Computed properties of Ti3CrGe4 (R-3m)

Ti3CrGe4 was built from Ti3CrC4 (R-3m; itself made from WTi3C4 by substitution) by replacing C by Ge.

How was it computed?
PBEsol: plane-wave DFT (Quantum ESPRESSO), gave the structure
r2SCAN: meta-GGA DFT (VASP), at the PBEsol geometry
SCAN+rVV10: meta-GGA DFT (VASP), at the PBEsol geometry
LDA: plane-wave DFT (VASP), at the PBEsol geometry

Computing times, on virtual CPUs of a shared Intel Xeon server
Method | k-points | One run
PBEsol (Quantum ESPRESSO) | 11×11×11 | 6.2 min on 16 CPUs
LDA (VASP) | 11×11×11 | not given
r2SCAN (VASP) | 11×11×11 | not given
SCAN+rVV10 (VASP) | 11×11×11 | not given
One run is the wall time to compute the 8-atom cell from scratch, at fixed geometry with those k-points, plus any analysis of its bands, orbitals and charges, which differs between methods.

The cell's proportions changed by 39% as it relaxed. A machine-learned potential finds that this structure, once disturbed, distorts and gains at least 17 meV per atom. SCAN+rVV10 is the meta-GGA SCAN with nonlocal correlation for dispersion forces. The density of states is a broadened average over interpolated bands, and can be 20% or more from the value at the Fermi level itself. The spins were started parallel, and another order may lie lower.

Where are the atoms?
The crystal is trigonal (R-3m). Its primitive cell in extended XYZ format, in Å:
8
Lattice="-3.9609 0 0 1.9804 -3.4302 0 1.9804 1.1434 9.2747" pbc="T T T"
Ge 0 -2.287 5.855
Ge 1.98 -1.143 8.315
Ge -1.98 -1.143 0.96
Ge 0 0 3.42
Ti 0 -2.287 2.198
Ti 1.98 -1.143 4.637
Ti 0 0 7.076
Cr 0 0 0

What does the calculation predict?
Formation energy (eV/atom): PBEsol gives −0.353
Spin moment per atom (μB): PBEsol gives 0.25, r2SCAN gives 0.30, SCAN+rVV10 gives 0.29, LDA gives 0.23
Volume per atom (Å³): PBEsol gives 15.75
Density of states at E_F (states/eV per atom): PBEsol gives 0.46, r2SCAN gives 0.39, SCAN+rVV10 gives 0.38, LDA gives 0.55

It has no band gap in PBEsol, and the states at the Fermi level are mainly Ti d and Cr d. The machine-learned potential SevenNet-0 has no result, as it relaxes the crystal to another structure.